Relaxed structures: Fe4IrCoSi2

In Fe4IrCoSi2, one Si atom in 8 was replaced by Al or Sn. All runs used one cell of 32 atoms, in which the atoms and the lattice relaxed.

Fe4IrCoSi2 (P-4m2), spin-polarized, relaxed in PBEsol:
{"group": "P-4m2", "cell": {"a": 3.985, "c": 5.664}, "sites": [["Co", "1b", 0.5, 0.5, 0], ["Fe", "1a", 0, 0, 0], ["Fe", "1c", 0.5, 0.5, 0.5], ["Fe", "2g", 0, 0.5, 0.2331], ["Ir", "1d", 0, 0, 0.5], ["Si", "2g", 0, 0.5, 0.7583]]}

Al substituting for Si in Fe4IrCoSi2 (P-4m2), 1 in 8, spin-polarized, relaxed in PBEsol:
32
Lattice="0 7.9976 0 -7.9895 0 0 3.9947 3.9988 5.6589" pbc="T T T"
Fe -3.995 0.032 0.022
Fe -3.995 3.967 0.022
Co -6.019 5.998 0.022
Co -1.97 5.998 0.022
Fe -3.995 1.999 1.329
Fe 0 1.999 1.344
Fe -3.995 5.998 1.316
Fe 0 5.998 1.31
Si -5.988 3.998 1.367
Si -2.001 3.998 1.367
Si -5.988 7.999 1.367
Si -2.001 7.999 1.367
Fe -5.96 1.999 2.8
Fe -2.03 1.999 2.8
Ir -3.995 4.01 2.84
Ir 0 4.033 2.807
Fe -5.985 5.998 2.835
Fe -2.004 5.998 2.835
Ir -3.995 7.987 2.84
Ir 0 7.964 2.807
Fe -1.986 3.987 4.337
Fe 1.986 3.987 4.337
Si -3.995 5.998 4.296
Si 0 5.998 4.297
Fe -1.986 8.009 4.337
Fe 1.986 8.009 4.337
Si -3.995 9.997 4.289
Al 0 9.997 4.279
Fe -3.995 4.006 5.654
Co -2.007 5.998 5.653
Co 2.007 5.998 5.653
Fe -3.995 7.99 5.654

Sn substituting for Si in Fe4IrCoSi2 (P-4m2), 1 in 8, spin-polarized, relaxed in PBEsol:
32
Lattice="0 8.0463 0 -8.0085 0 0 4.0043 4.0232 5.7214" pbc="T T T"
Fe -4.004 0.075 0.053
Fe -4.004 3.948 0.053
Co -6.078 6.035 0.05
Co -1.931 6.035 0.05
Fe 0 2.012 1.341
Fe 0 6.035 1.299
Fe -4.004 2.012 1.358
Si -5.997 4.017 1.381
Si -2.012 4.017 1.381
Fe -4.004 6.035 1.374
Si -5.997 8.052 1.381
Si -2.012 8.052 1.381
Fe -5.946 2.012 2.803
Fe -2.063 2.012 2.803
Ir 0 4.112 2.79
Ir 0 7.958 2.79
Ir -4.004 4.032 2.877
Fe -5.993 6.035 2.867
Fe -2.016 6.035 2.867
Ir -4.004 8.038 2.877
Si -4.004 6.035 4.341
Si -4.004 10.058 4.33
Sn 0 10.058 4.343
Fe -2.001 4.045 4.387
Fe 2.001 4.045 4.387
Si 0 6.035 4.351
Fe -2.001 8.025 4.387
Fe 2.001 8.025 4.387
Fe -4.004 4.041 5.708
Co -2.013 6.035 5.719
Co 2.013 6.035 5.719
Fe -4.004 8.029 5.708
